Relaxed structures from a DFT study of 3C-SiC (F-43m) with In on 0.926% of the C sites (4.5×10²⁰ cm⁻³); periodic array of neutral dopants, at the undoped r2SCAN lattice

They can include metastable forms, forms that only their symmetry keeps from distorting, and reference structures, such as a clean host or a free molecule. Many lattices were held, and may come from another functional.

A doped cell (107 C, 1 In and 108 Si atoms, net moment 1 μB), relaxed in r2SCAN on the undoped crystal's lattice:
216
Lattice="13.07 0 0 0 13.07 0 0 0 13.07" pbc="T T T"
Si 4.374 0.005 0.005
Si 8.71 0.004 0.004
Si 2.183 2.195 0.005
Si 6.541 2.186 0.003
Si 10.842 2.228 0.005
Si 4.365 4.363 0.003
Si 8.7 4.37 0.003
Si 13.066 4.36 0.004
Si 2.182 6.532 0.004
Si 6.548 6.522 0.003
Si 10.884 6.529 0.003
Si 4.406 8.664 0.005
Si 8.707 8.705 0.003
Si 13.065 8.696 0.005
Si 6.538 10.888 0.004
Si 10.875 10.887 0.005
Si 12.836 0.234 0.234
Si 2.413 10.657 0.234
C 5.454 1.095 1.095
C 9.789 1.099 1.099
C 3.273 3.276 1.095
C 7.623 3.273 1.095
C 11.971 3.281 1.099
C 1.089 5.446 1.092
C 5.452 5.445 1.095
C 9.797 5.447 1.095
C 3.277 7.61 1.099
C 7.625 7.618 1.095
C 11.975 7.616 1.095
C 5.46 9.793 1.099
C 9.794 9.797 1.095
C 7.624 11.981 1.092
C 1.095 1.169 1.169
C 1.084 9.723 1.169
C 3.347 11.986 1.169
C 11.901 11.975 1.169
Si 2.183 0.005 2.195
Si 6.541 0.003 2.186
Si 10.842 0.005 2.228
Si 4.359 2.181 2.181
Si 8.705 2.187 2.187
Si 13.065 2.228 2.228
Si 2.181 4.363 2.186
Si 6.536 4.357 2.183
Si 10.883 4.365 2.187
Si 4.365 6.527 2.187
Si 8.713 6.534 2.183
Si 13.067 6.529 2.186
Si 2.184 8.664 2.228
Si 6.543 8.705 2.187
Si 10.889 8.711 2.181
Si 4.406 10.886 2.228
Si 8.707 10.889 2.186
Si 13.065 10.887 2.195
C 3.273 1.095 3.276
C 7.623 1.095 3.273
C 11.971 1.099 3.281
C 1.091 3.298 3.298
C 5.448 3.27 3.27
C 9.798 3.272 3.272
C 3.273 5.445 3.273
C 7.624 5.446 3.27
C 11.975 5.447 3.273
C 1.087 7.594 3.298
C 5.45 7.62 3.272
C 9.801 7.622 3.27
C 3.277 9.793 3.281
C 7.625 9.797 3.273
C 11.975 9.797 3.276
C 1.089 11.981 3.27
C 5.476 11.983 3.298
C 9.772 11.979 3.298
Si 4.365 0.003 4.363
Si 8.7 0.003 4.37
Si 13.066 0.004 4.36
Si 2.181 2.186 4.363
Si 6.536 2.183 4.357
Si 10.883 2.187 4.365
Si 4.361 4.357 4.357
Si 8.711 4.359 4.359
Si 13.067 4.37 4.37
Si 2.182 6.522 4.37
Si 6.537 6.533 4.359
Si 10.887 6.534 4.357
Si 4.365 8.705 4.365
Si 8.713 8.709 4.357
Si 13.067 8.705 4.363
Si 2.182 10.888 4.36
Si 6.548 10.888 4.37
Si 10.884 10.889 4.363
C 1.089 1.092 5.446
C 5.452 1.095 5.445
C 9.797 1.095 5.447
C 3.273 3.273 5.445
C 7.624 3.27 5.446
C 11.975 3.273 5.447
C 1.089 5.446 5.446
C 5.448 5.446 5.446
C 9.8 5.446 5.446
C 3.273 7.618 5.447
C 7.624 7.622 5.446
C 11.975 7.618 5.445
C 1.089 9.8 5.446
C 5.452 9.797 5.447
C 9.797 9.797 5.445
C 3.27 11.981 5.446
C 7.624 11.981 5.446
C 11.978 11.981 5.446
Si 2.182 0.004 6.532
Si 6.548 0.003 6.522
Si 10.884 0.003 6.529
Si 4.365 2.187 6.527
Si 8.713 2.183 6.534
Si 13.067 2.186 6.529
Si 2.182 4.37 6.522
Si 6.537 4.359 6.533
Si 10.887 4.357 6.534
Si 4.361 6.534 6.534
Si 8.711 6.533 6.533
Si 13.067 6.522 6.522
Si 2.181 8.705 6.529
Si 6.536 8.709 6.534
Si 10.883 8.705 6.527
Si 4.365 10.889 6.529
Si 8.7 10.888 6.522
Si 13.066 10.888 6.532
C 3.277 1.099 7.61
C 7.625 1.095 7.618
C 11.975 1.095 7.616
C 1.087 3.298 7.594
C 5.45 3.272 7.62
C 9.801 3.27 7.622
C 3.273 5.447 7.618
C 7.624 5.446 7.622
C 11.975 5.445 7.618
C 1.091 7.594 7.594
C 5.448 7.622 7.622
C 9.798 7.62 7.62
C 3.273 9.797 7.616
C 7.623 9.797 7.618
C 11.971 9.793 7.61
C 1.089 11.981 7.622
C 5.476 11.979 7.594
C 9.772 11.983 7.594
Si 4.406 0.005 8.664
Si 8.707 0.003 8.705
Si 13.065 0.005 8.696
Si 2.184 2.228 8.664
Si 6.543 2.187 8.705
Si 10.889 2.181 8.711
Si 4.365 4.365 8.705
Si 8.713 4.357 8.709
Si 13.067 4.363 8.705
Si 2.181 6.529 8.705
Si 6.536 6.534 8.709
Si 10.883 6.527 8.705
Si 4.359 8.711 8.711
Si 8.705 8.705 8.705
Si 13.065 8.664 8.664
Si 2.183 10.887 8.696
Si 6.541 10.889 8.705
Si 10.842 10.886 8.664
C 1.084 1.169 9.723
C 1.095 9.723 9.723
C 3.347 11.975 9.723
C 11.901 11.986 9.723
C 5.46 1.099 9.793
C 9.794 1.095 9.797
C 3.277 3.281 9.793
C 7.625 3.273 9.797
C 11.975 3.276 9.797
C 1.089 5.446 9.8
C 5.452 5.447 9.797
C 9.797 5.445 9.797
C 3.273 7.616 9.797
C 7.623 7.618 9.797
C 11.971 7.61 9.793
C 5.454 9.797 9.797
C 9.789 9.793 9.793
C 7.624 11.981 9.8
Si 2.413 0.234 10.657
Si 12.836 10.657 10.657
Si 6.538 0.004 10.888
Si 10.875 0.005 10.887
Si 4.406 2.228 10.886
Si 8.707 2.186 10.889
Si 13.065 2.195 10.887
Si 2.182 4.36 10.888
Si 6.548 4.37 10.888
Si 10.884 4.363 10.889
Si 4.365 6.529 10.889
Si 8.7 6.522 10.888
Si 13.066 6.532 10.888
Si 2.183 8.696 10.887
Si 6.541 8.705 10.889
Si 10.842 8.664 10.886
Si 4.374 10.887 10.887
Si 8.71 10.888 10.888
C 7.624 1.092 11.981
C 3.347 1.169 11.986
C 11.901 1.169 11.975
C 1.089 3.27 11.981
C 5.476 3.298 11.983
C 9.772 3.298 11.979
C 3.27 5.446 11.981
C 7.624 5.446 11.981
C 11.978 5.446 11.981
C 1.089 7.622 11.981
C 5.476 7.594 11.979
C 9.772 7.594 11.983
C 3.347 9.723 11.975
C 11.901 9.723 11.986
C 7.624 9.8 11.981
In 1.089 11.981 11.981
C 5.448 11.981 11.981
C 9.8 11.981 11.981
